Relaxed structures: In2GaP3

In In2GaP3, every P atom was replaced by As or Sb. Each began in the structure of In2GaP3, and the atoms and the lattice relaxed within its symmetry.

In2GaAs3 (P3m1), held on the lattice of In2GaP3, relaxed in PBE (VASP):
{"group": "P3m1", "cell": {"a": 4.108, "c": 10.087}, "sites": [["As", "1a", 0, 0, 0.4304], ["As", "1b", "1/3", "2/3", 0.7366], ["As", "1c", "2/3", "1/3", 0.0846], ["Ga", "1a", 0, 0, 0.6682], ["In", "1b", "1/3", "2/3", 0.9919], ["In", "1c", "2/3", "1/3", 0.3384]]}
